Relaxed structures: Mg3Ge

In Mg3Ge, every Ge atom was replaced by Si, Sn or Pb. Each began in the structure of Mg3Ge, and the atoms and the lattice relaxed within its symmetry.

Mg3Ge (P63/m), unstable to distortion according to a learned potential, relaxed in PBEsol (VASP):
{"group": "P6_3/m", "cell": {"a": 6.402, "c": 4.59}, "sites": [["Ge", "2c", "1/3", "2/3", 0.25], ["Mg", "6h", 0.1088, 0.3474, 0.75]]}

Mg3Si (P63/m), unstable to distortion according to a learned potential, relaxed in PBEsol (VASP):
{"group": "P6_3/m", "cell": {"a": 6.453, "c": 4.444}, "sites": [["Mg", "6h", 0.1009, 0.3561, 0.75], ["Si", "2c", "1/3", "2/3", 0.25]]}

Mg3Sn (P63/mmc), relaxed in PBEsol (VASP):
{"group": "P6_3/mmc", "cell": {"a": 6.277, "c": 5.174}, "sites": [["Mg", "6h", 0.1659, 0.3319, 0.75], ["Sn", "2c", "1/3", "2/3", 0.25]]}

Mg3Pb (P63/mmc), relaxed in PBEsol (VASP):
{"group": "P6_3/mmc", "cell": {"a": 6.375, "c": 5.289}, "sites": [["Mg", "6h", 0.1645, 0.3289, 0.75], ["Pb", "2c", "1/3", "2/3", 0.25]]}

Mg3Pb (P63/mmc), held on the lattice of Mg3Ge, relaxed in PBEsol (VASP):
{"group": "P6_3/mmc", "cell": {"a": 6.403, "c": 4.588}, "sites": [["Mg", "6h", 0.1627, 0.3255, 0.75], ["Pb", "2c", "1/3", "2/3", 0.25]]}
